Relaxed structures: Ga2S3

In Ga2S3, one Ga atom in 12 (site 2 of 2) was replaced by Be, Hf or Ta. All runs used one cell of 30 atoms, in which the atoms and the lattice relaxed.

Be substituting for Ga (site 2 of 2) in Ga2S3 (Cc), 1 in 12, spin-polarized, relaxed in r2SCAN:
30
Lattice="-3.5993 -0.0098 5.9505 7.6138 -0.0149 6.0799 5.6019 9.5757 0.0461" pbc="T T T"
Ga 0.013 2.54 2.956
Ga 3.81 2.617 3.041
Ga 5.63 5.733 3.041
Ga 3.717 9.113 3.008
S 3.847 0.427 3.688
S 1.872 3.716 3.682
S 3.731 6.875 3.707
S -0.027 0.471 3.754
S 5.64 3.644 3.786
S 7.451 6.947 3.78
Ga 7.562 0.436 5.998
Ga 3.787 0.573 5.975
Ga 1.993 3.642 5.994
Ga 3.827 7.019 6.004
Ga 9.431 3.83 6.064
Ga 7.591 6.91 6.108
S 0.049 2.614 6.664
S 3.837 2.677 6.744
S 7.542 2.658 6.734
S 5.656 5.819 6.744
S 1.931 5.858 6.684
S 9.428 5.899 6.849
S 11.249 8.986 6.79
S 3.786 9.097 6.772
S 7.555 9.061 6.866
Be 7.63 8.935 9.024
Ga 5.843 5.973 9.063
S 3.759 0.456 9.679
S 5.759 3.723 9.713
S 7.638 7.016 9.748

Be substituting for Ga (site 2 of 2) in Ga2S3 (Cc), 1 in 12, spin-polarized, relaxed in PBEsol:
30
Lattice="-3.5542 -0.0145 5.8995 7.522 -0.018 6.03 5.535 9.4766 0.04" pbc="T T T"
Ga 0.015 2.506 2.942
Ga 3.773 2.58 3.018
Ga 5.562 5.671 3.021
Ga 3.676 9.007 2.977
S 1.855 3.725 3.631
S 0.012 0.435 3.735
S 3.77 0.385 3.653
S 3.635 6.774 3.667
S 7.361 6.935 3.727
S 5.621 3.58 3.758
Ga 7.474 0.436 5.949
Ga 3.746 0.565 5.938
Ga 1.978 3.606 5.945
Ga 9.319 3.785 6.028
Ga 3.778 6.945 5.959
Ga 7.491 6.846 6.054
S 0.053 2.525 6.589
S 1.857 5.82 6.619
S 3.842 2.672 6.688
S 7.401 2.655 6.676
S 5.587 5.699 6.667
S 11.117 8.829 6.709
S 3.782 9.027 6.72
S 9.355 5.87 6.792
S 7.421 8.993 6.816
Ga 5.775 5.895 8.987
Be 7.543 8.842 8.953
S 3.705 0.49 9.577
S 5.642 3.654 9.63
S 7.598 6.915 9.653

Hf substituting for Ga (site 2 of 2) in Ga2S3 (Cc), 1 in 12, spin-polarized, relaxed in r2SCAN:
30
Lattice="-3.6662 0.1587 6.0377 7.7854 0.0087 6.1867 5.5969 9.6982 0.2488" pbc="T T T"
Ga -0.001 2.733 3.058
Ga 5.692 5.868 3.142
Ga 3.73 2.962 3.202
Ga 3.898 9.381 3.28
S 0.1 0.68 3.832
S 3.88 0.753 3.825
S 1.789 3.967 3.915
S 7.584 6.953 3.893
S 3.864 7.132 3.889
S 5.533 3.879 4.076
Ga 3.899 0.551 6.157
Ga 1.916 3.731 6.229
Ga 9.561 3.904 6.212
Ga 7.66 6.812 6.196
Ga 3.88 7.188 6.201
Ga 7.903 0.42 6.291
S 7.503 9.049 6.629
S 7.718 2.687 6.92
S -0.109 2.875 6.928
S 1.975 5.995 6.869
S 5.675 5.892 6.95
S 9.493 5.939 7.049
S 3.811 9.172 7.181
S 11.442 9.204 7.161
S 3.338 2.369 7.331
Hf 7.8 9.581 9.023
Ga 5.913 6.179 9.239
S 5.903 3.947 9.934
S 7.654 7.377 9.941
S 4.178 0.658 10.031

Hf substituting for Ga (site 2 of 2) in Ga2S3 (Cc), 1 in 12, spin-polarized, relaxed in PBEsol:
30
Lattice="-3.6314 0.1477 6.0319 7.6517 -0.0147 6.1449 5.502 9.5618 0.2091" pbc="T T T"
Ga -0.037 2.702 3.037
Ga 3.625 2.935 3.125
Ga 5.595 5.782 3.118
Ga 3.821 9.214 3.25
S 3.713 0.709 3.725
S 0.144 0.641 3.804
S 1.722 3.971 3.879
S 7.45 6.923 3.853
S 3.718 6.979 3.857
S 5.464 3.769 4.025
Ga 3.864 0.504 6.028
Ga 9.391 3.806 6.147
Ga 1.88 3.627 6.204
Ga 7.536 6.69 6.156
Ga 3.795 7.047 6.172
Ga 7.765 0.369 6.287
S 7.384 8.922 6.606
S 1.873 5.899 6.843
S 7.512 2.634 6.858
S -0.148 2.722 6.871
S 5.57 5.733 6.906
S 9.38 5.834 7.012
S 11.226 8.947 7.082
S 3.785 9.037 7.144
S 3.289 2.222 7.355
Hf 7.648 9.573 8.971
Ga 5.811 6.111 9.197
S 5.721 3.868 9.867
S 7.543 7.361 9.862
S 4.136 0.744 10.017

Ta substituting for Ga (site 2 of 2) in Ga2S3 (Cc), 1 in 12, spin-polarized, relaxed in r2SCAN:
30
Lattice="-3.6945 0.0396 6.0697 7.6434 0.0369 6.0976 5.6665 9.7654 0.0759" pbc="T T T"
Ga 0.003 2.639 3.018
Ga 5.649 5.896 3.01
Ga 3.756 2.927 3.068
Ga 3.898 9.38 3.123
S 3.7 0.692 3.744
S 3.804 7.128 3.737
S 0.042 0.598 3.843
S 1.788 3.91 3.786
S 7.511 7.04 3.771
S 5.563 3.878 3.893
Ga 7.696 0.482 6.145
Ga 3.784 0.707 6.058
Ga 1.944 3.752 6.108
Ga 9.469 3.909 6.053
Ga 7.644 6.941 6.092
Ga 3.828 7.176 6.058
S 7.622 9.176 6.739
S 7.608 2.724 6.794
S -0.026 2.759 6.821
S 1.929 5.994 6.758
S 5.66 5.962 6.809
S 9.448 5.949 6.884
S 11.338 9.313 6.892
S 3.691 2.714 6.971
S 3.796 9.184 6.975
Ga 5.752 6.029 9.134
Ta 7.59 9.272 9.15
S 5.713 3.796 9.806
S 3.891 0.573 9.895
S 7.538 7.11 9.925

Ta substituting for Ga (site 2 of 2) in Ga2S3 (Cc), 1 in 12, spin-polarized, relaxed in PBEsol:
30
Lattice="-3.6522 0.0364 6.026 7.5388 0.0377 6.0432 5.5965 9.665 0.0678" pbc="T T T"
Ga 0.001 2.615 3.006
Ga 3.711 2.896 3.039
Ga 5.575 5.84 2.985
Ga 3.866 9.273 3.092
S 3.606 0.657 3.711
S 1.76 3.937 3.735
S 3.7 7.027 3.694
S 7.41 7.038 3.719
S 0.101 0.567 3.823
S 5.543 3.815 3.86
Ga 3.729 0.701 6.032
Ga 9.34 3.861 6.005
Ga 7.536 6.872 6.04
Ga 3.776 7.094 6.009
Ga 7.6 0.487 6.094
Ga 1.916 3.724 6.055
S 7.45 2.724 6.732
S 5.581 5.831 6.732
S 1.845 5.963 6.693
S 7.467 9.104 6.713
S -0.026 2.666 6.751
S 9.377 5.917 6.808
S 11.191 9.16 6.806
S 3.692 2.725 6.911
S 3.799 9.107 6.921
Ga 5.661 5.949 9.061
Ta 7.474 9.179 9.095
S 5.573 3.712 9.723
S 3.82 0.601 9.792
S 7.474 7.031 9.842
